Relaxed structures: GeSnS2Se2

In GeSnS2Se2, a fraction x of the Ge atoms was replaced by Ti. Every composition used one cell of 12 atoms with 2 of these sites, and the atoms and the lattice relaxed.

GeSnS2Se2 (started in Cm), relaxed in LDA (CP2K):
12
Lattice="6.5338 -1.8055 -0.1545 3.7074 1.8032 5.4038 -2.8252 -3.6088 5.559" pbc="T T T"
Se 4.254 -1.806 0.889
Sn 5.092 -3.61 2.636
Sn 5.092 -0.001 2.636
S 2.905 -3.61 3.929
S 2.904 -0.001 3.928
S 5.852 -1.805 4.272
Ge 3.738 -1.805 5.388
Se 1.428 -1.806 6.448
Se 4.646 -3.61 6.973
Se 4.645 -0.001 6.973
S 3.026 -1.805 9.831
Ge 0.912 -1.805 10.947

TiGeSn2S4Se4 (P1), relaxed in rVV10 (our DFT code) (doubtful: it relaxed to a cell whose proportions differ from the given one's by over 8%):
12
Lattice="6.7657 -1.9972 -0.102 3.816 1.7457 5.5658 -2.831 -3.8315 5.7855" pbc="T T T"
Se 4.418 -1.965 1.004
Sn 5.235 -0.098 2.793
S 2.883 0.078 3.95
S 3.126 -3.861 4.236
S 6.054 -2.012 4.465
Ge 4.115 -2.322 5.885
Se 1.596 -2.067 6.67
Se 4.752 -0.108 7.093
Se 4.922 -4.076 7.394
Sn 9.115 -2.127 8.317
S 3.178 -2.019 10.16
Ti 0.928 -2.175 11.095

TiGeSn2S4Se4 (P1), relaxed in LDA (CP2K):
12
Lattice="6.5104 -1.9093 -0.1239 3.6652 1.7181 5.3825 -2.7551 -3.6977 5.5976" pbc="T T T"
Se 4.223 -1.866 0.935
Sn 5.017 -0.068 2.69
S 2.749 0.049 3.849
S 2.963 -3.703 4.056
S 5.837 -1.914 4.313
Ge 3.914 -2.187 5.653
Se 1.491 -1.963 6.443
Se 4.584 -0.085 6.876
Se 4.705 -3.917 7.119
Sn 8.751 -1.991 8.013
S 3.068 -1.914 9.827
Ti 0.886 -2.057 10.747

TiSnS2Se2 (P1), relaxed in r2SCAN+D3(BJ) (our DFT code):
12
Lattice="6.8442 -1.7976 -0.1636 3.8758 1.805 5.4708 -2.9773 -3.6212 5.6414" pbc="T T T"
Se 4.5 -1.833 0.923
Sn 5.356 -0.036 2.658
S 3.091 -3.606 4
S 3.095 0.006 3.996
S 6.071 -1.836 4.315
Ti 3.887 -5.298 5.422
Ti 3.892 -1.686 5.418
Se 1.528 -1.842 6.561
Se 4.776 -3.637 7.077
Se 4.78 -0.025 7.073
Sn 2.383 -0.045 8.296
S 3.099 -1.845 9.953

TiSnS2Se2 (P1), relaxed in rVV10 (our DFT code) (doubtful: it relaxed to a cell whose proportions differ from the given one's by over 8%):
12
Lattice="6.8202 -1.8066 -0.2554 3.7931 1.8205 5.578 -3.0385 -3.6421 5.837" pbc="T T T"
Se 4.451 -1.821 0.881
Sn 5.389 -0.01 2.678
Sn -1.436 -1.838 2.935
S 2.966 -3.622 4.073
S 2.971 0.013 4.072
S 6.001 -1.825 4.454
Ti 3.75 -1.764 5.455
Se 1.418 -1.828 6.716
Se 4.714 -3.65 7.185
Se 4.72 -0.015 7.183
S 2.969 -1.832 10.289
Ti 7.537 -3.578 11.035
